Relaxed structures from a DFT study of Sr on Al's site in AlN (P63mc)

They can include metastable forms and reference structures, such as a clean host or a free molecule. Learned potentials proposed many of the starting structures, and made any amorphous part.

A periodic cell (Al31N32Sr, charge +1, net moment 2 μB), relaxed in HSE06:
64
Lattice="7.7677 2.6908 -4.9791 -1.5535 8.0724 -4.9791 7.7677 2.6908 4.9791" pbc="T T T"
N 4.651 9.883 -8.055
N 7.766 9.876 -8.044
Al 6.192 8.992 -7.476
N 7.756 6.736 -5.726
N 0.399 8.735 -5.731
N 4.671 6.258 -5.556
N 3.163 8.943 -5.576
N 6.203 9.011 -5.582
N 9.338 8.999 -5.577
N 10.852 11.612 -5.568
Sr 7.876 4.546 -5.065
Al 3.113 7.157 -4.978
Al 7.773 9.842 -4.977
Al 4.666 9.874 -4.959
Al 10.877 9.869 -4.961
Al 12.368 12.539 -4.978
Al 6.111 7.271 -4.937
Al 9.398 7.27 -4.938
N 1.575 4.507 -3.092
N 4.652 4.476 -3.063
N 10.867 4.47 -3.061
N 3.108 7.17 -3.091
N 6.21 7.168 -3.06
N 9.294 7.158 -3.07
N 12.378 7.188 -3.092
N 4.655 9.835 -3.089
N 7.764 9.819 -3.098
N 10.861 9.859 -3.066
N 13.927 9.898 -3.097
N 7.766 4.487 -2.729
Al 3.103 3.584 -2.49
Al 1.568 6.288 -2.49
Al 4.648 6.264 -2.49
Al 10.856 6.27 -2.472
Al 3.113 8.947 -2.472
Al 6.205 8.972 -2.477
Al 9.32 8.956 -2.485
Al 12.413 8.963 -2.48
Al 10.889 11.655 -2.494
Al 6.191 3.584 -2.414
Al 9.329 3.579 -2.377
Al 7.751 6.291 -2.379
N 13.73 6.141 -0.681
N 3.074 3.563 -0.58
N 4.638 6.273 -0.596
N 10.816 6.261 -0.591
N 9.348 8.931 -0.595
N 6.201 8.993 -0.579
N 6.163 3.579 -0.513
N 9.337 3.57 -0.483
N 7.735 6.323 -0.485
Al 3.252 1.802 0.044
Al 4.633 4.498 0.013
Al 7.745 4.485 -0.032
Al 10.9 4.485 -0.001
Al 12.368 7.137 0.007
Al 6.155 7.195 0.003
Al 9.326 7.162 0.011
Al 7.802 9.736 0.038
N 10.912 4.499 1.882
N 7.763 4.491 1.986
Al 9.376 3.553 2.318
Al 7.749 6.352 2.327
Al 6.138 3.554 2.466

A periodic cell (Al31N32Sr, charge +3), relaxed in HSE06:
64
Lattice="7.7677 2.6908 -4.9791 -1.5535 8.0724 -4.9791 7.7677 2.6908 4.9791" pbc="T T T"
N 4.648 9.901 -8.054
N 7.742 9.917 -8.094
Al 3.085 8.976 -7.461
Al 6.201 8.974 -7.457
N 7.787 6.539 -5.678
N 3.172 8.966 -5.575
N 6.244 8.996 -5.587
N 9.357 9.092 -5.596
N 4.638 6.303 -5.547
N 10.898 11.73 -5.526
Al 3.073 7.222 -4.95
Al 6.235 7.19 -4.998
Al 9.295 7.37 -5.008
Al 4.759 9.825 -4.981
Al 7.779 9.82 -4.952
Al 10.875 9.923 -4.947
Al 12.503 12.396 -4.92
Al 4.351 4.684 -4.817
Sr 8.68 4.741 -4.63
N 1.584 4.535 -3.071
N 6.192 7.142 -3.102
N 3.108 7.203 -3.068
N 9.282 7.17 -3.092
N 4.631 9.846 -3.099
N 7.725 9.807 -3.071
N 10.847 9.88 -3.058
N 4.65 4.474 -3.041
N 10.857 4.491 -3.04
N 12.39 7.177 -3.033
N 13.92 9.887 -3.05
N 7.776 4.482 -2.491
Al 1.558 6.315 -2.504
Al 4.653 6.302 -2.463
Al 6.176 8.897 -2.489
Al 9.302 8.979 -2.477
Al 12.4 8.989 -2.46
Al 3.061 3.583 -2.433
Al 6.176 3.574 -2.382
Al 10.832 6.325 -2.433
Al 7.717 6.36 -2.36
Al 3.127 8.957 -2.418
Al 9.363 3.517 -2.25
N 4.612 6.287 -0.582
N 10.856 6.294 -0.555
N 6.168 8.756 -0.586
N 9.305 9.003 -0.579
N 6.069 3.541 -0.477
N 3.051 3.604 -0.525
N 7.76 6.373 -0.522
N 9.391 3.563 -0.399
Al 7.736 4.531 -0.234
Al 4.606 4.581 0.038
Al 9.283 7.2 0.046
Al 7.667 9.631 0.005
Al 10.918 4.522 0.083
Al 6.17 7.076 0.075
Al 3.733 2.106 0.245
N 7.726 4.609 1.689
N 10.836 4.489 1.982
Al 9.198 3.596 2.089
Al 6.262 3.632 2.179
Al 7.751 6.342 2.448
N 8.315 3.048 3.857
N 7.052 3.126 3.942

A periodic cell (Al31N32Sr, charge +2, net moment 3 μB), relaxed in HSE06:
64
Lattice="7.7677 2.6908 -4.9791 -1.5535 8.0724 -4.9791 7.7677 2.6908 4.9791" pbc="T T T"
N 4.65 9.876 -8.064
N 7.762 9.876 -8.055
Al 6.19 8.986 -7.48
N 7.76 6.734 -5.713
N 0.393 8.735 -5.721
N 4.673 6.257 -5.565
N 3.165 8.948 -5.584
N 6.204 9.013 -5.59
N 9.328 9.005 -5.59
N 10.844 11.617 -5.581
Sr 7.883 4.539 -4.998
Al 3.116 7.157 -4.987
Al 9.404 7.277 -4.95
Al 7.766 9.841 -4.978
Al 4.672 9.873 -4.965
Al 10.872 9.872 -4.973
Al 12.367 12.53 -4.989
Al 6.105 7.276 -4.949
N 1.569 4.506 -3.097
N 4.645 4.479 -3.071
N 10.862 4.472 -3.073
N 3.107 7.172 -3.101
N 6.208 7.167 -3.07
N 9.294 7.154 -3.08
N 12.389 7.18 -3.095
N 4.653 9.846 -3.094
N 7.765 9.822 -3.104
N 10.863 9.857 -3.076
N 13.934 9.894 -3.1
N 7.761 4.483 -2.643
Al 3.092 3.581 -2.496
Al 1.574 6.284 -2.501
Al 4.641 6.268 -2.492
Al 10.86 6.272 -2.478
Al 3.118 8.945 -2.484
Al 6.201 8.981 -2.485
Al 9.325 8.962 -2.494
Al 12.414 8.961 -2.487
Al 10.884 11.645 -2.501
Al 6.11 3.537 -2.413
Al 9.405 3.533 -2.366
Al 7.749 6.379 -2.367
N 13.748 6.147 -0.659
N 3.082 3.566 -0.584
N 4.636 6.275 -0.6
N 10.82 6.261 -0.601
N 9.349 8.927 -0.605
N 6.202 8.982 -0.588
N 6.194 3.597 -0.53
N 9.311 3.587 -0.495
N 7.737 6.292 -0.497
Al 3.257 1.805 0.033
Al 4.636 4.507 0.01
Al 10.901 4.492 -0.002
Al 12.364 7.142 -0.002
Al 6.15 7.19 0.002
Al 9.333 7.16 0.008
Al 7.801 9.723 0.027
Al 7.744 4.488 0.058
N 10.907 4.495 1.878
N 7.766 4.494 2.022
Al 9.378 3.549 2.334
Al 7.75 6.36 2.351
Al 6.138 3.553 2.49

A periodic cell (Al31N32Sr, net moment 1 μB), relaxed in DD-RSH-CAM:
64
Lattice="7.7677 2.6908 -4.9791 -1.5535 8.0724 -4.9791 7.7677 2.6908 4.9791" pbc="T T T"
N 4.657 9.88 -8.058
N 7.776 9.862 -8.048
Al 3.118 8.967 -7.46
Al 6.205 8.993 -7.481
N 7.764 6.771 -5.748
N 4.684 6.258 -5.557
N 3.179 8.948 -5.569
N 6.207 9.028 -5.582
N 9.35 9.006 -5.577
N 10.858 11.607 -5.57
Sr 7.753 4.617 -5.035
Al 3.109 7.162 -4.986
Al 4.662 9.875 -4.959
Al 7.781 9.856 -4.965
Al 10.887 9.869 -4.963
Al 12.381 12.53 -4.987
Al 6.119 7.293 -4.949
Al 9.407 7.275 -4.948
N 1.585 4.501 -3.094
N 4.66 4.473 -3.069
N 10.874 4.463 -3.073
N 3.115 7.168 -3.093
N 6.22 7.161 -3.07
N 9.298 7.151 -3.076
N 12.379 7.187 -3.092
N 4.663 9.826 -3.091
N 7.77 9.819 -3.093
N 10.868 9.859 -3.066
N 13.931 9.895 -3.101
N 7.767 4.481 -2.694
Al 3.108 3.573 -2.486
Al 1.569 6.284 -2.495
Al 4.653 6.262 -2.494
Al 10.862 6.251 -2.482
Al 3.111 8.952 -2.48
Al 6.215 8.973 -2.473
Al 9.322 8.958 -2.474
Al 12.419 8.962 -2.483
Al 6.195 3.575 -2.402
Al 9.336 3.569 -2.399
Al 7.76 6.286 -2.366
N 1.828 0.726 -0.697
N 13.695 6.115 -0.702
N 3.083 3.565 -0.579
N 4.65 6.27 -0.598
N 10.81 6.25 -0.598
N 9.36 8.914 -0.592
N 6.212 8.981 -0.584
N 6.164 3.578 -0.509
N 9.35 3.565 -0.506
N 7.744 6.316 -0.479
Al 3.173 1.737 -0.006
Al 4.634 4.489 0.015
Al 7.76 4.471 -0.031
Al 10.894 4.472 0.009
Al 12.355 7.126 -0.003
Al 6.17 7.202 0.002
Al 9.331 7.169 0.012
Al 7.82 9.825 -0.005
N 10.907 4.492 1.886
N 7.762 4.49 1.969
Al 7.757 6.345 2.312
Al 6.147 3.548 2.459
Al 9.382 3.544 2.459

A periodic cell (Al31N32Sr, charge -1), relaxed in DD-RSH-CAM:
64
Lattice="7.7677 2.6908 -4.9791 -1.5535 8.0724 -4.9791 7.7677 2.6908 4.9791" pbc="T T T"
N 4.66 9.89 -8.063
N 7.778 9.875 -8.056
Al 3.116 8.974 -7.457
Al 6.212 8.991 -7.469
N 7.754 6.638 -5.708
N 4.678 6.268 -5.558
N 3.185 8.959 -5.569
N 6.197 9.047 -5.58
N 9.364 9.011 -5.57
N 10.858 11.6 -5.57
Sr 7.773 4.482 -4.976
Al 3.118 7.168 -4.99
Al 9.31 7.236 -4.997
Al 6.207 7.26 -4.998
Al 7.785 9.842 -4.973
Al 4.67 9.874 -4.953
Al 10.882 9.86 -4.964
Al 12.368 12.534 -4.997
N 1.584 4.501 -3.089
N 4.666 4.481 -3.078
N 10.871 4.471 -3.077
N 3.108 7.174 -3.095
N 6.218 7.171 -3.077
N 9.3 7.163 -3.084
N 12.374 7.203 -3.099
N 4.66 9.831 -3.088
N 7.769 9.819 -3.101
N 10.866 9.871 -3.066
N 13.929 9.898 -3.098
N 7.767 4.484 -2.63
Al 3.106 3.585 -2.485
Al 1.565 6.279 -2.48
Al 4.66 6.277 -2.506
Al 10.854 6.269 -2.489
Al 3.11 8.957 -2.48
Al 6.215 8.97 -2.485
Al 9.322 8.957 -2.478
Al 12.418 8.973 -2.477
Al 6.188 3.581 -2.381
Al 9.344 3.574 -2.374
Al 7.76 6.302 -2.383
N 1.874 0.71 -0.733
N 13.663 6.108 -0.727
N 3.082 3.574 -0.584
N 4.656 6.28 -0.605
N 10.797 6.253 -0.6
N 9.368 8.905 -0.589
N 6.212 8.997 -0.585
N 6.15 3.583 -0.496
N 9.361 3.563 -0.491
N 7.738 6.335 -0.497
Al 3.177 1.751 -0.018
Al 4.616 4.499 0.012
Al 7.759 4.489 -0.05
Al 10.903 4.48 0.006
Al 12.35 7.138 -0.021
Al 6.178 7.206 0.012
Al 9.316 7.162 0.025
Al 7.838 9.825 -0.018
N 7.76 4.489 1.943
N 10.915 4.506 1.878
Al 6.147 3.562 2.445
Al 9.379 3.553 2.438
Al 7.755 6.349 2.444

A periodic cell (Al31N32Sr, net moment 1 μB), relaxed in DD-RSH-CAM:
64
Lattice="7.7677 2.6908 -4.9791 -1.5535 8.0724 -4.9791 7.7677 2.6908 4.9791" pbc="T T T"
N 4.672 9.899 -8.054
N 7.79 9.875 -8.049
Al 3.118 8.976 -7.45
Al 6.232 8.994 -7.46
N 7.769 6.602 -5.678
N 4.692 6.271 -5.557
N 3.178 8.964 -5.568
N 6.21 9.04 -5.575
N 9.363 9.013 -5.568
N 10.861 11.622 -5.577
Sr 7.649 4.416 -5.024
Al 0.087 7.143 -4.982
Al 3.123 7.181 -4.984
Al 9.321 7.232 -4.987
Al 6.225 7.263 -4.983
Al 4.675 9.863 -4.966
Al 7.791 9.855 -4.968
Al 10.881 9.859 -4.963
Al 12.39 12.432 -4.947
N 1.591 4.501 -3.089
N 4.678 4.487 -3.068
N 10.882 4.478 -3.071
N 3.121 7.173 -3.092
N 6.226 7.183 -3.069
N 9.309 7.172 -3.079
N 12.378 7.205 -3.099
N 4.664 9.831 -3.092
N 7.78 9.832 -3.091
N 10.881 9.878 -3.066
N 13.95 9.902 -3.091
N 7.771 4.487 -2.681
Al 3.107 3.584 -2.472
Al 0.002 3.663 -2.518
Al 1.576 6.282 -2.478
Al 4.675 6.293 -2.492
Al 10.85 6.273 -2.502
Al 3.11 8.953 -2.495
Al 6.229 8.976 -2.485
Al 9.334 8.961 -2.481
Al 12.432 8.983 -2.482
Al 6.203 3.59 -2.362
Al 9.346 3.581 -2.395
Al 7.77 6.301 -2.4
N 13.547 6.036 -0.77
N 1.844 0.739 -0.699
N 3.096 3.584 -0.582
N 4.665 6.294 -0.596
N 10.822 6.254 -0.604
N 9.38 8.918 -0.59
N 6.226 9.001 -0.58
N 6.168 3.59 -0.477
N 9.36 3.574 -0.503
N 7.755 6.326 -0.507
Al 3.169 1.767 -0.007
Al 4.616 4.512 0.004
Al 7.777 4.495 -0.037
Al 10.893 4.478 0.015
Al 6.202 7.197 0.016
Al 9.318 7.171 0.022
Al 12.277 7.203 0.032
N 10.917 4.506 1.886
N 7.763 4.488 1.968
Al 6.154 3.566 2.311
Al 9.39 3.555 2.458

A periodic cell (Al31N32Sr, charge +1, net moment 2 μB), relaxed in DD-RSH-CAM:
64
Lattice="7.7677 2.6908 -4.9791 -1.5535 8.0724 -4.9791 7.7677 2.6908 4.9791" pbc="T T T"
N 4.652 9.883 -8.055
N 7.765 9.875 -8.045
Al 3.122 8.964 -7.472
Al 6.191 8.991 -7.474
N 7.754 6.733 -5.727
N 0.398 8.736 -5.731
N 4.669 6.26 -5.557
N 3.163 8.944 -5.575
N 6.202 9.011 -5.581
N 9.339 8.998 -5.576
N 10.853 11.613 -5.568
Sr 7.88 4.546 -5.061
Al 3.111 7.157 -4.977
Al 7.773 9.841 -4.977
Al 4.667 9.875 -4.958
Al 10.876 9.872 -4.963
Al 12.366 12.541 -4.979
Al 6.106 7.275 -4.937
Al 9.401 7.274 -4.938
N 1.573 4.506 -3.093
N 4.651 4.475 -3.064
N 10.867 4.47 -3.061
N 3.107 7.168 -3.091
N 6.209 7.168 -3.062
N 9.293 7.158 -3.072
N 12.379 7.188 -3.091
N 4.654 9.836 -3.088
N 7.765 9.821 -3.099
N 10.861 9.859 -3.067
N 13.93 9.898 -3.098
N 7.766 4.487 -2.722
Al 3.102 3.583 -2.491
Al 1.568 6.287 -2.488
Al 4.648 6.263 -2.489
Al 10.856 6.271 -2.472
Al 3.113 8.945 -2.472
Al 6.205 8.973 -2.478
Al 9.32 8.957 -2.485
Al 12.413 8.964 -2.481
Al 6.191 3.584 -2.412
Al 9.328 3.579 -2.374
Al 7.75 6.291 -2.377
N 13.729 6.142 -0.681
N 3.074 3.563 -0.58
N 4.637 6.273 -0.595
N 10.818 6.259 -0.591
N 9.347 8.93 -0.595
N 6.202 8.993 -0.581
N 6.162 3.579 -0.513
N 9.338 3.567 -0.483
N 7.736 6.324 -0.485
Al 3.257 1.803 0.045
Al 4.635 4.499 0.016
Al 7.745 4.485 -0.036
Al 10.899 4.483 0
Al 12.369 7.136 0.004
Al 6.155 7.195 0.003
Al 9.329 7.162 0.01
Al 7.803 9.73 0.038
N 10.912 4.498 1.882
N 7.764 4.491 1.983
Al 9.377 3.553 2.314
Al 7.749 6.351 2.32
Al 6.137 3.553 2.471

A periodic cell (Al31N32Sr, charge +3), relaxed in DD-RSH-CAM:
64
Lattice="7.7677 2.6908 -4.9791 -1.5535 8.0724 -4.9791 7.7677 2.6908 4.9791" pbc="T T T"
N 4.65 9.9 -8.056
N 7.744 9.916 -8.09
Al 3.086 8.976 -7.462
Al 6.202 8.971 -7.456
N 7.785 6.551 -5.683
N 3.167 8.97 -5.576
N 6.237 8.995 -5.587
N 9.358 9.088 -5.592
N 4.632 6.308 -5.545
N 10.899 11.726 -5.526
Al 6.233 7.19 -4.996
Al 9.293 7.368 -5.002
Al 4.754 9.827 -4.985
Al 7.777 9.818 -4.96
Al 3.068 7.228 -4.95
Al 10.876 9.919 -4.945
Al 12.505 12.391 -4.922
Al 4.34 4.695 -4.807
Sr 8.666 4.757 -4.636
N 1.58 4.534 -3.072
N 6.192 7.14 -3.1
N 3.105 7.204 -3.067
N 9.289 7.171 -3.086
N 4.636 9.84 -3.106
N 7.729 9.807 -3.083
N 10.849 9.88 -3.056
N 13.92 9.885 -3.054
N 4.645 4.477 -3.034
N 10.861 4.494 -3.037
N 12.398 7.177 -3.035
N 7.777 4.479 -2.492
Al 1.558 6.312 -2.499
Al 4.652 6.305 -2.46
Al 6.183 8.895 -2.489
Al 9.302 8.981 -2.477
Al 12.403 8.989 -2.457
Al 3.057 3.583 -2.43
Al 6.178 3.575 -2.386
Al 10.84 6.327 -2.427
Al 7.72 6.356 -2.364
Al 3.131 8.959 -2.417
Al 9.362 3.518 -2.248
N 4.615 6.285 -0.579
N 6.168 8.751 -0.585
N 9.299 9.007 -0.579
N 6.075 3.543 -0.482
N 3.054 3.607 -0.523
N 10.853 6.298 -0.549
N 7.759 6.369 -0.527
N 9.394 3.562 -0.4
Al 7.742 4.53 -0.235
Al 4.612 4.579 0.038
Al 9.276 7.201 0.045
Al 7.659 9.63 0.009
Al 10.919 4.522 0.083
Al 6.174 7.076 0.071
Al 3.734 2.111 0.248
N 7.729 4.604 1.685
N 10.837 4.49 1.981
Al 9.198 3.593 2.09
Al 6.269 3.626 2.175
Al 7.747 6.339 2.447
N 8.303 3.05 3.863
N 7.061 3.114 3.935

A periodic cell (Al31N32Sr, charge +2, net moment 3 μB), relaxed in DD-RSH-CAM:
64
Lattice="7.7677 2.6908 -4.9791 -1.5535 8.0724 -4.9791 7.7677 2.6908 4.9791" pbc="T T T"
N 4.653 9.877 -8.061
N 7.763 9.871 -8.054
Al 6.191 8.981 -7.474
N 7.759 6.709 -5.711
N 0.382 8.739 -5.716
N 4.669 6.263 -5.563
N 3.166 8.95 -5.582
N 6.201 9.01 -5.584
N 9.335 9.011 -5.586
N 10.85 11.624 -5.581
Sr 7.86 4.538 -5.013
Al 3.111 7.159 -4.985
Al 6.108 7.272 -4.952
Al 9.4 7.285 -4.952
Al 7.766 9.838 -4.977
Al 4.673 9.875 -4.963
Al 10.876 9.878 -4.972
Al 12.373 12.532 -4.987
N 1.568 4.5 -3.099
N 4.646 4.48 -3.068
N 10.857 4.471 -3.076
N 3.104 7.175 -3.098
N 6.207 7.169 -3.071
N 9.297 7.152 -3.082
N 12.387 7.182 -3.094
N 4.653 9.848 -3.093
N 7.767 9.821 -3.102
N 10.866 9.859 -3.076
N 13.935 9.892 -3.105
N 7.762 4.483 -2.657
Al 3.092 3.58 -2.495
Al 1.574 6.278 -2.497
Al 4.64 6.27 -2.492
Al 10.863 6.27 -2.477
Al 3.117 8.95 -2.484
Al 6.201 8.983 -2.485
Al 9.328 8.962 -2.495
Al 12.416 8.964 -2.486
Al 10.884 11.646 -2.5
Al 6.109 3.536 -2.408
Al 9.405 3.528 -2.364
Al 7.749 6.381 -2.368
N 13.747 6.152 -0.659
N 3.077 3.568 -0.582
N 4.637 6.277 -0.601
N 10.824 6.261 -0.6
N 9.349 8.925 -0.607
N 6.205 8.982 -0.589
N 6.187 3.597 -0.53
N 9.316 3.584 -0.497
N 7.741 6.291 -0.499
Al 3.257 1.804 0.029
Al 4.634 4.51 0.013
Al 7.745 4.481 0.048
Al 10.902 4.493 0
Al 12.365 7.147 -0.001
Al 6.153 7.19 0.001
Al 9.337 7.161 0.009
Al 7.804 9.721 0.026
N 10.904 4.494 1.879
N 7.77 4.493 2.012
Al 9.38 3.546 2.34
Al 7.748 6.356 2.347
Al 6.139 3.556 2.489
